Relaxed structures: Nb3Pt

Superlattices of Nb3Pt and Nb3In were built with (001) interfaces. Each has n planes of Pt and then n of In, and n was varied. Each stands free: its atoms and lattice relaxed, so the two kinds of layer share one in-plane lattice. The two pure crystals are given unstrained, in the same structure.

Nb6InPt (Pm-3), 1 + 1 superlattice, relaxed in PBEsol (VASP):
{"group": "Pm-3", "cell": {"a": 5.188}, "sites": [["In", "1a", 0, 0, 0], ["Nb", "6f", 0, 0.5, 0.2581], ["Pt", "1b", 0.5, 0.5, 0.5]]}

Nb6InPt (P-4m2), 2 + 2 superlattice, relaxed in PBEsol (VASP):
{"group": "P-4m2", "cell": {"a": 5.175, "c": 10.448}, "sites": [["In", "2g", 0, 0.5, 0.1243], ["Nb", "1b", 0.5, 0.5, 0], ["Nb", "1c", 0.5, 0.5, 0.5], ["Nb", "2f", 0.5, 0.5, 0.2605], ["Nb", "4j", 0, 0.2468, 0.3792], ["Nb", "4j", 0, 0.2569, 0.8685], ["Pt", "2g", 0, 0.5, 0.6227]]}
